Crystal record: TiIrCuAl (F-43m)

This crystal was modelled from TiRuCuAl (F-43m; itself made from TiCu2Al by substitution) by replacing Ru by Ir.

Structure relaxed by PBEsol in the program VASP. Relaxed separately: the machine-learned potential PET-OMAD-S and LAK (VASP).

Computing times, on virtual CPUs of a shared Intel Xeon server
Method | k-points | One run
PBEsol (VASP) | 10×10×10 | 27 s on 1 CPU
LAK (VASP) | 10×10×10 | 4.6 min on 1 CPU
PET-OMAD-S | n/a | under 1 s on 1 CPU
One run is the wall time to compute the 4-atom cell from scratch, at fixed geometry with those k-points, plus any analysis of its bands, orbitals and charges, which differs between methods.

The thermal expansion is from quasi-harmonic theory to first order, for the perfect crystal. Against 85 measured crystals, PBEsol's mean coefficient was typically 8% off in insulators and 12% in metals, mostly too low, and one time in ten a quarter off or more. The phonons were computed in supercells, with k-meshes of their own and a smearing of 0.3 eV. The learned potential's expansion is only a rough guide: typically 10% off PBEsol's, and at times a third or more. A metal's electrons add a small part, which the learned potential leaves out. The heat capacity is that of harmonic phonons and any free electrons at the static lattice, with the work of expansion. Against 97 measured crystals, PBEsol's heat capacity was typically 1.5% off, and one time in ten 5% or more.

Cubic, F-43m (No. 216), with a = 6.038 Å
Al 4a (0, 0, 0)
Ti 4b (0, 0, 1/2)
Cu 4c (1/4, 1/4, 1/4)
Ir 4d (1/4, 1/4, 3/4)

Property | Method and value
Formation energy (eV/atom) | PBEsol gives −0.660, PET-OMAD-S gives −0.656, LAK gives −0.759
Volume per atom (Å³) | PBEsol gives 13.76, PET-OMAD-S gives 13.74, LAK gives 14.24
Mean linear thermal expansion coefficient at 300 K (10⁻⁶/K) | PBEsol gives 10.1, PET-OMAD-S gives 11.8
Heat capacity at constant pressure at 300 K (J/(K·mol of atoms)) | PBEsol gives 23.9, PET-OMAD-S gives 23.6

It has no band gap in PBEsol, and the states at the Fermi level are mainly Ti d and Ir d.

At 0 K, PBEsol finds no imaginary vibration at the zone centre.